Relaxed structures: IrRh2Pt12

Hydrostatic pressure was applied to IrRh2Pt12. The atoms and the lattice relaxed at each pressure.

IrRh2Pt12 (I4/m), relaxed in vdW-DF3-opt2 (Quantum ESPRESSO):
{"group": "I4/m", "cell": {"a": 6.202, "c": 11.725}, "sites": [["Ir", "2a", 0, 0, 0], ["Pt", "8h", 0.1026, 0.7023, 0.5], ["Pt", "16i", 0.0994, 0.7017, 0.1668], ["Rh", "4e", 0, 0, 0.3341]]}

IrRh2Pt12 (I4/m), relaxed in OFR2 (VASP):
{"group": "I4/m", "cell": {"a": 6.175, "c": 11.676}, "sites": [["Ir", "2a", 0, 0, 0], ["Pt", "8h", 0.1027, 0.7025, 0.5], ["Pt", "16i", 0.0993, 0.7017, 0.1669], ["Rh", "4e", 0, 0, 0.3342]]}

IrRh2Pt12 (I4/m), relaxed in TPSS (VASP):
{"group": "I4/m", "cell": {"a": 6.208, "c": 11.733}, "sites": [["Ir", "2a", 0, 0, 0], ["Pt", "8h", 0.1025, 0.7023, 0.5], ["Pt", "16i", 0.0993, 0.7017, 0.1669], ["Rh", "4e", 0, 0, 0.3341]]}

IrRh2Pt12 (I4/m), at 5 GPa, relaxed in r2SCAN (VASP):
{"group": "I4/m", "cell": {"a": 6.169, "c": 11.668}, "sites": [["Ir", "2a", 0, 0, 0], ["Pt", "8h", 0.1028, 0.7024, 0.5], ["Pt", "16i", 0.0992, 0.7017, 0.1669], ["Rh", "4e", 0, 0, 0.3343]]}

IrRh2Pt12 (I4/m), at 5 GPa, relaxed in PBEsol (VASP):
{"group": "I4/m", "cell": {"a": 6.129, "c": 11.587}, "sites": [["Ir", "2a", 0, 0, 0], ["Pt", "8h", 0.1023, 0.7023, 0.5], ["Pt", "16i", 0.0995, 0.7016, 0.1669], ["Rh", "4e", 0, 0, 0.334]]}

IrRh2Pt12 (I4/m), at 5 GPa, relaxed in vdW-DF3-opt2 (Quantum ESPRESSO):
{"group": "I4/m", "cell": {"a": 6.166, "c": 11.658}, "sites": [["Ir", "2a", 0, 0, 0], ["Pt", "8h", 0.1023, 0.7022, 0.5], ["Pt", "16i", 0.0995, 0.7016, 0.1669], ["Rh", "4e", 0, 0, 0.3341]]}

IrRh2Pt12 (I4/m), at 10 GPa, relaxed in r2SCAN (VASP):
{"group": "I4/m", "cell": {"a": 6.136, "c": 11.607}, "sites": [["Ir", "2a", 0, 0, 0], ["Pt", "8h", 0.1025, 0.7024, 0.5], ["Pt", "16i", 0.0993, 0.7016, 0.1669], ["Rh", "4e", 0, 0, 0.3342]]}

IrRh2Pt12 (I4/m), at 10 GPa, relaxed in PBEsol (VASP):
{"group": "I4/m", "cell": {"a": 6.1, "c": 11.527}, "sites": [["Ir", "2a", 0, 0, 0], ["Pt", "8h", 0.1021, 0.7022, 0.5], ["Pt", "16i", 0.0996, 0.7015, 0.1669], ["Rh", "4e", 0, 0, 0.334]]}

IrRh2Pt12 (I4/m), at 10 GPa, relaxed in vdW-DF3-opt2 (Quantum ESPRESSO):
{"group": "I4/m", "cell": {"a": 6.133, "c": 11.596}, "sites": [["Ir", "2a", 0, 0, 0], ["Pt", "8h", 0.1021, 0.7022, 0.5], ["Pt", "16i", 0.0996, 0.7015, 0.1669], ["Rh", "4e", 0, 0, 0.334]]}

IrRh2Pt12 (I4/m), at 20 GPa, relaxed in r2SCAN (VASP):
{"group": "I4/m", "cell": {"a": 6.08, "c": 11.499}, "sites": [["Ir", "2a", 0, 0, 0], ["Pt", "8h", 0.1021, 0.7023, 0.5], ["Pt", "16i", 0.0995, 0.7015, 0.167], ["Rh", "4e", 0, 0, 0.334]]}

IrRh2Pt12 (I4/m), at 20 GPa, relaxed in PBEsol (VASP):
{"group": "I4/m", "cell": {"a": 6.045, "c": 11.426}, "sites": [["Ir", "2a", 0, 0, 0], ["Pt", "8h", 0.1017, 0.7022, 0.5], ["Pt", "16i", 0.0998, 0.7014, 0.1669], ["Rh", "4e", 0, 0, 0.3339]]}

IrRh2Pt12 (I4/m), at 20 GPa, relaxed in vdW-DF3-opt2 (Quantum ESPRESSO):
{"group": "I4/m", "cell": {"a": 6.075, "c": 11.487}, "sites": [["Ir", "2a", 0, 0, 0], ["Pt", "8h", 0.1018, 0.7021, 0.5], ["Pt", "16i", 0.0998, 0.7014, 0.1669], ["Rh", "4e", 0, 0, 0.3339]]}

IrRh2Pt12 (I4/m), at 20 GPa, relaxed in OFR2 (VASP):
{"group": "I4/m", "cell": {"a": 6.056, "c": 11.449}, "sites": [["Ir", "2a", 0, 0, 0], ["Pt", "8h", 0.1018, 0.7023, 0.5], ["Pt", "16i", 0.0998, 0.7015, 0.1669], ["Rh", "4e", 0, 0, 0.3339]]}

IrRh2Pt12 (I4/m), at 20 GPa, relaxed in TPSS (VASP):
{"group": "I4/m", "cell": {"a": 6.083, "c": 11.498}, "sites": [["Ir", "2a", 0, 0, 0], ["Pt", "8h", 0.1017, 0.7021, 0.5], ["Pt", "16i", 0.0997, 0.7014, 0.1669], ["Rh", "4e", 0, 0, 0.3339]]}
